Relaxed structures: HfTi3O8

In HfTi3O8, every Ti atom was replaced by Ge, Zr, Nb or W. Each began in the structure of HfTi3O8, and the atoms and the lattice relaxed within its symmetry.

HfW3O8 (Immm), held on the lattice of HfTi3O8, relaxed in PBE (VASP):
{"group": "Immm", "cell": {"a": 6.075, "b": 6.622, "c": 6.672}, "sites": [["Hf", "2d", 0, 0.5, 0], ["O", "4i", 0, 0, 0.2163], ["O", "4j", 0, 0.5, 0.309], ["O", "8n", 0.2382, 0.2072, 0.5], ["W", "2c", 0, 0, 0.5], ["W", "4e", 0.2246, 0, 0]]}
